Relaxed structures: AuSb

In AuSb, every Sb atom was replaced by Ca or As. Each began in the structure of AuSb, and the atoms and the lattice relaxed within its symmetry.

AuSb (Cmcm), relaxed in r2SCAN (our DFT code):
{"group": "Cmcm", "cell": {"a": 5.264, "b": 7.918, "c": 4.792}, "sites": [["Au", "4c", 0, 0.0978, 0.75], ["Sb", "4c", 0, 0.2744, 0.25]]}

AuSb (Cmcm), relaxed in SOGGA (VASP) (doubtful: it relaxed to a cell whose proportions differ from the given one's by over 8%):
{"group": "Cmcm", "cell": {"a": 5.426, "b": 7.45, "c": 4.546}, "sites": [["Au", "4c", 0, 0.104, 0.75], ["Sb", "4c", 0, 0.3069, 0.25]]}

AuSb (Cmcm), relaxed in WC (Quantum ESPRESSO) (doubtful: it relaxed to a cell whose proportions differ from the given one's by over 8%):
{"group": "Cmcm", "cell": {"a": 5.502, "b": 7.564, "c": 4.523}, "sites": [["Au", "4c", 0, 0.1057, 0.75], ["Sb", "4c", 0, 0.3103, 0.25]]}

AuSb (Cmcm), relaxed in r2SCAN+D4 (VASP):
{"group": "Cmcm", "cell": {"a": 5.325, "b": 7.744, "c": 4.716}, "sites": [["Au", "4c", 0, 0.1005, 0.75], ["Sb", "4c", 0, 0.2844, 0.25]]}

AuSb (Cmcm), relaxed in HSE06 (our DFT code) (doubtful: it relaxed to a cell whose proportions differ from the given one's by over 8%):
{"group": "Cmcm", "cell": {"a": 4.943, "b": 8.441, "c": 4.888}, "sites": [["Au", "4c", 0, 0.0872, 0.75], ["Sb", "4c", 0, 0.2504, 0.25]]}

AuSb (Cmcm), relaxed in LDA (SIESTA) (doubtful: it relaxed to a cell whose proportions differ from the given one's by over 8%):
{"group": "Cmcm", "cell": {"a": 5.533, "b": 7.247, "c": 4.569}, "sites": [["Au", "4c", 0, 0.1046, 0.75], ["Sb", "4c", 0, 0.3188, 0.25]]}

AuCa (Cmcm), unstable to distortion according to a learned potential, relaxed in r2SCAN (our DFT code):
{"group": "Cmcm", "cell": {"a": 5.63, "b": 8.103, "c": 4.934}, "sites": [["Au", "4c", 0, 0.0795, 0.75], ["Ca", "4c", 0, 0.2979, 0.25]]}

AuCa (Cmcm), unstable to distortion according to a learned potential, relaxed in PBEsol (our DFT code):
{"group": "Cmcm", "cell": {"a": 5.593, "b": 7.946, "c": 4.907}, "sites": [["Au", "4c", 0, 0.0785, 0.75], ["Ca", "4c", 0, 0.3012, 0.25]]}

AuCa (Cmcm), unstable to distortion according to a learned potential, relaxed in WC (Quantum ESPRESSO):
{"group": "Cmcm", "cell": {"a": 5.591, "b": 7.928, "c": 4.928}, "sites": [["Au", "4c", 0, 0.0791, 0.75], ["Ca", "4c", 0, 0.301, 0.25]]}

AuCa (Cmcm), unstable to distortion according to a learned potential, relaxed in r2SCAN+D4 (VASP):
{"group": "Cmcm", "cell": {"a": 5.624, "b": 8.031, "c": 4.922}, "sites": [["Au", "4c", 0, 0.0801, 0.75], ["Ca", "4c", 0, 0.2999, 0.25]]}

AuCa (Cmcm), unstable to distortion according to a learned potential, relaxed in HSE06 (our DFT code):
{"group": "Cmcm", "cell": {"a": 5.707, "b": 8.109, "c": 4.973}, "sites": [["Au", "4c", 0, 0.0781, 0.75], ["Ca", "4c", 0, 0.3006, 0.25]]}

AuAs (Cmcm), relaxed in r2SCAN (our DFT code):
{"group": "Cmcm", "cell": {"a": 4.793, "b": 7.7, "c": 4.683}, "sites": [["As", "4c", 0, 0.2546, 0.25], ["Au", "4c", 0, 0.107, 0.75]]}

AuAs (Cmcm), relaxed in SOGGA (VASP):
{"group": "Cmcm", "cell": {"a": 4.68, "b": 7.665, "c": 4.649}, "sites": [["As", "4c", 0, 0.2532, 0.25], ["Au", "4c", 0, 0.1014, 0.75]]}

AuAs (Cmcm), relaxed in WC (Quantum ESPRESSO):
{"group": "Cmcm", "cell": {"a": 4.719, "b": 7.729, "c": 4.69}, "sites": [["As", "4c", 0, 0.2529, 0.25], ["Au", "4c", 0, 0.1015, 0.75]]}

AuAs (Cmcm), relaxed in r2SCAN+D4 (VASP):
{"group": "Cmcm", "cell": {"a": 4.774, "b": 7.637, "c": 4.673}, "sites": [["As", "4c", 0, 0.2558, 0.25], ["Au", "4c", 0, 0.107, 0.75]]}

AuAs (Cmcm), relaxed in HSE06 (our DFT code):
{"group": "Cmcm", "cell": {"a": 4.657, "b": 7.966, "c": 4.677}, "sites": [["As", "4c", 0, 0.2454, 0.25], ["Au", "4c", 0, 0.1002, 0.75]]}

AuAs (Cmcm), relaxed in LDA (SIESTA) (doubtful: it relaxed to a cell whose proportions differ from the given one's by over 8%):
{"group": "Cmcm", "cell": {"a": 5.032, "b": 7.069, "c": 4.544}, "sites": [["As", "4c", 0, 0.2896, 0.25], ["Au", "4c", 0, 0.1106, 0.75]]}

AuAs (Cmcm), held on the lattice of AuSb, relaxed in r2SCAN (our DFT code):
{"group": "Cmcm", "cell": {"a": 5.262, "b": 7.923, "c": 4.793}, "sites": [["As", "4c", 0, 0.245, 0.25], ["Au", "4c", 0, 0.1115, 0.75]]}

AuAs (Cmcm), held on the lattice of AuSb, relaxed in PBEsol (our DFT code):
{"group": "Cmcm", "cell": {"a": 5.221, "b": 7.827, "c": 4.755}, "sites": [["As", "4c", 0, 0.247, 0.25], ["Au", "4c", 0, 0.1087, 0.75]]}

AuAs (Cmcm), held on the lattice of AuSb, relaxed in WC (Quantum ESPRESSO) (doubtful: it relaxed to a cell whose proportions differ from the given one's by over 8%):
{"group": "Cmcm", "cell": {"a": 5.501, "b": 7.563, "c": 4.524}, "sites": [["As", "4c", 0, 0.2731, 0.25], ["Au", "4c", 0, 0.1128, 0.75]]}

AuAs (Cmcm), held on the lattice of AuSb, relaxed in r2SCAN+D4 (VASP):
{"group": "Cmcm", "cell": {"a": 5.332, "b": 7.741, "c": 4.71}, "sites": [["As", "4c", 0, 0.2529, 0.25], ["Au", "4c", 0, 0.113, 0.75]]}

AuAs (Cmcm), held on the lattice of AuSb, relaxed in HSE06 (our DFT code) (doubtful: it relaxed to a cell whose proportions differ from the given one's by over 8%):
{"group": "Cmcm", "cell": {"a": 4.943, "b": 8.441, "c": 4.889}, "sites": [["As", "4c", 0, 0.2344, 0.25], ["Au", "4c", 0, 0.1113, 0.75]]}
